Relaxed structures: Lu4SnC2Sb

In Lu4SnC2Sb, every Sb atom was replaced by P, As or Bi. Each began in the structure of Lu4SnC2Sb, and the atoms and the lattice relaxed within its symmetry.

Lu4SnC2Sb (P-6m2), relaxed in PBEsol (our DFT code):
{"group": "P-6m2", "cell": {"a": 3.495, "c": 14.934}, "sites": [["C", "2i", "2/3", "1/3", 0.2547], ["Lu", "2g", 0, 0, 0.3389], ["Lu", "2h", "1/3", "2/3", 0.1685], ["Sb", "1d", "1/3", "2/3", 0.5], ["Sn", "1a", 0, 0, 0]]}

Lu4SnC2Sb (P-6m2), relaxed in AM05 (VASP):
{"group": "P-6m2", "cell": {"a": 3.497, "c": 14.969}, "sites": [["C", "2i", "2/3", "1/3", 0.2547], ["Lu", "2g", 0, 0, 0.3388], ["Lu", "2h", "1/3", "2/3", 0.1686], ["Sb", "1d", "1/3", "2/3", 0.5], ["Sn", "1a", 0, 0, 0]]}

Lu4SnC2Sb (P-6m2), relaxed in HSEsol (our DFT code):
{"group": "P-6m2", "cell": {"a": 3.531, "c": 14.858}, "sites": [["C", "2i", "2/3", "1/3", 0.2551], ["Lu", "2g", 0, 0, 0.3401], ["Lu", "2h", "1/3", "2/3", 0.1682], ["Sb", "1d", "1/3", "2/3", 0.5], ["Sn", "1a", 0, 0, 0]]}

Lu4SnC2Sb (P-6m2), relaxed in HSE06 (our DFT code):
{"group": "P-6m2", "cell": {"a": 3.566, "c": 14.975}, "sites": [["C", "2i", "2/3", "1/3", 0.2553], ["Lu", "2g", 0, 0, 0.3403], ["Lu", "2h", "1/3", "2/3", 0.1687], ["Sb", "1d", "1/3", "2/3", 0.5], ["Sn", "1a", 0, 0, 0]]}

Lu4SnC2P (P-6m2), relaxed in BEEF-vdW (VASP):
{"group": "P-6m2", "cell": {"a": 3.567, "c": 14.319}, "sites": [["C", "2i", "2/3", "1/3", 0.2712], ["Lu", "2g", 0, 0, 0.3682], ["Lu", "2h", "1/3", "2/3", 0.1855], ["P", "1d", "1/3", "2/3", 0.5], ["Sn", "1a", 0, 0, 0]]}

Lu4SnC2P (P-6m2), relaxed in r2SCAN (our DFT code):
{"group": "P-6m2", "cell": {"a": 3.543, "c": 14.191}, "sites": [["C", "2i", "2/3", "1/3", 0.2704], ["Lu", "2g", 0, 0, 0.3675], ["Lu", "2h", "1/3", "2/3", 0.1844], ["P", "1d", "1/3", "2/3", 0.5], ["Sn", "1a", 0, 0, 0]]}

Lu4SnC2As (P-6m2), relaxed in BEEF-vdW (VASP):
{"group": "P-6m2", "cell": {"a": 3.566, "c": 14.551}, "sites": [["As", "1d", "1/3", "2/3", 0.5], ["C", "2i", "2/3", "1/3", 0.2656], ["Lu", "2g", 0, 0, 0.3572], ["Lu", "2h", "1/3", "2/3", 0.1786], ["Sn", "1a", 0, 0, 0]]}

Lu4SnC2As (P-6m2), relaxed in r2SCAN (our DFT code):
{"group": "P-6m2", "cell": {"a": 3.544, "c": 14.373}, "sites": [["As", "1d", "1/3", "2/3", 0.5], ["C", "2i", "2/3", "1/3", 0.2656], ["Lu", "2g", 0, 0, 0.3582], ["Lu", "2h", "1/3", "2/3", 0.1784], ["Sn", "1a", 0, 0, 0]]}

Lu4SnC2Bi (P-6m2), relaxed in AM05 (VASP):
{"group": "P-6m2", "cell": {"a": 3.506, "c": 15.182}, "sites": [["Bi", "1d", "1/3", "2/3", 0.5], ["C", "2i", "2/3", "1/3", 0.2508], ["Lu", "2g", 0, 0, 0.3319], ["Lu", "2h", "1/3", "2/3", 0.1649], ["Sn", "1a", 0, 0, 0]]}

Lu4SnC2Bi (P-6m2), relaxed in BEEF-vdW (VASP):
{"group": "P-6m2", "cell": {"a": 3.573, "c": 15.398}, "sites": [["Bi", "1d", "1/3", "2/3", 0.5], ["C", "2i", "2/3", "1/3", 0.2508], ["Lu", "2g", 0, 0, 0.3315], ["Lu", "2h", "1/3", "2/3", 0.1655], ["Sn", "1a", 0, 0, 0]]}

Lu4SnC2Bi (P-6m2), relaxed in r2SCAN (our DFT code):
{"group": "P-6m2", "cell": {"a": 3.555, "c": 15.132}, "sites": [["Bi", "1d", "1/3", "2/3", 0.5], ["C", "2i", "2/3", "1/3", 0.2512], ["Lu", "2g", 0, 0, 0.3327], ["Lu", "2h", "1/3", "2/3", 0.1645], ["Sn", "1a", 0, 0, 0]]}

Lu4SnC2Bi (P-6m2), relaxed in HSEsol (our DFT code):
{"group": "P-6m2", "cell": {"a": 3.536, "c": 15.074}, "sites": [["Bi", "1d", "1/3", "2/3", 0.5], ["C", "2i", "2/3", "1/3", 0.2515], ["Lu", "2g", 0, 0, 0.3332], ["Lu", "2h", "1/3", "2/3", 0.1647], ["Sn", "1a", 0, 0, 0]]}

Lu4SnC2Bi (P-6m2), relaxed in HSE06 (our DFT code):
{"group": "P-6m2", "cell": {"a": 3.569, "c": 15.208}, "sites": [["Bi", "1d", "1/3", "2/3", 0.5], ["C", "2i", "2/3", "1/3", 0.2514], ["Lu", "2g", 0, 0, 0.3329], ["Lu", "2h", "1/3", "2/3", 0.1649], ["Sn", "1a", 0, 0, 0]]}

Lu4SnC2Bi (P-6m2), held on the lattice of Lu4SnC2Sb, relaxed in PBEsol (our DFT code):
{"group": "P-6m2", "cell": {"a": 3.495, "c": 14.934}, "sites": [["Bi", "1d", "1/3", "2/3", 0.5], ["C", "2i", "2/3", "1/3", 0.251], ["Lu", "2g", 0, 0, 0.333], ["Lu", "2h", "1/3", "2/3", 0.1644], ["Sn", "1a", 0, 0, 0]]}

Lu4SnC2Bi (P-6m2), held on the lattice of Lu4SnC2Sb, relaxed in BEEF-vdW (VASP):
{"group": "P-6m2", "cell": {"a": 3.562, "c": 15.157}, "sites": [["Bi", "1d", "1/3", "2/3", 0.5], ["C", "2i", "2/3", "1/3", 0.2506], ["Lu", "2g", 0, 0, 0.3319], ["Lu", "2h", "1/3", "2/3", 0.1643], ["Sn", "1a", 0, 0, 0]]}

Lu4SnC2Bi (P-6m2), held on the lattice of Lu4SnC2Sb, relaxed in r2SCAN (our DFT code):
{"group": "P-6m2", "cell": {"a": 3.548, "c": 14.919}, "sites": [["Bi", "1d", "1/3", "2/3", 0.5], ["C", "2i", "2/3", "1/3", 0.2513], ["Lu", "2g", 0, 0, 0.3334], ["Lu", "2h", "1/3", "2/3", 0.1639], ["Sn", "1a", 0, 0, 0]]}
